SnGe4C (P3m1)

The starting structure is that of Ge (Fd-3m), with 1/6 of the Ge replaced by Sn and 1/6 of the Ge replaced by C in one ordered arrangement.

GPAW relaxed the cell in PBE, with GPAW's PBE PAW data sets, plane waves to 550 eV, Gaussian smearing of 0.1 eV. A copy was also relaxed with the machine-learned potential PET-MAD-S 1.6.

Computing times, on virtual CPUs of a shared server
Method | k-points | One run
PBE (GPAW) | 10×10×4 | 3 min on 2 CPUs
PET-MAD-S 1.6 | n/a | under 1 s on 1 CPU
One run is the wall time to compute the 6-atom cell from scratch, at fixed geometry with those k-points, plus any analysis of its bands, orbitals and charges, which differs between methods.

The density of states is a broadened average over interpolated bands, and can be 20% or more from the value at the Fermi level itself. The formation energy's elemental references include diamond-cubic C.

The crystal is trigonal (P3m1). Its primitive cell in JSON:
{"lattice_angstrom": [[3.9215, 0.0, 0.0], [-1.9608, 3.3961, 0.0], [0.0, 0.0, 9.8589]], "species": ["C", "Ge", "Ge", "Ge", "Ge", "Sn"], "fractional": [[0.3333, 0.6667, 0.3476], [0.6667, 0.3333, 0.8943], [0.6667, 0.3333, 0.645], [0.3333, 0.6667, 0.5515], [0.0, 0.0, 0.2928], [0.0, 0.0, 0.0189]]}

Property | PBE | PET-MAD-S 1.6
Formation energy (eV/atom) | 0.519 | 0.543
Volume per atom (Å³) | 21.88 | 21.02
Bulk modulus (GPa) | 62 | 69
Density of states at E_F (states/eV per atom) | 0.17 | n/a
Shear modulus (GPa) | 33 | 34

It has no band gap in PBE.

At 0 K, PET-MAD-S 1.6 finds no imaginary vibration in a supercell of 24 atoms. In PBE it is unstable against its elements.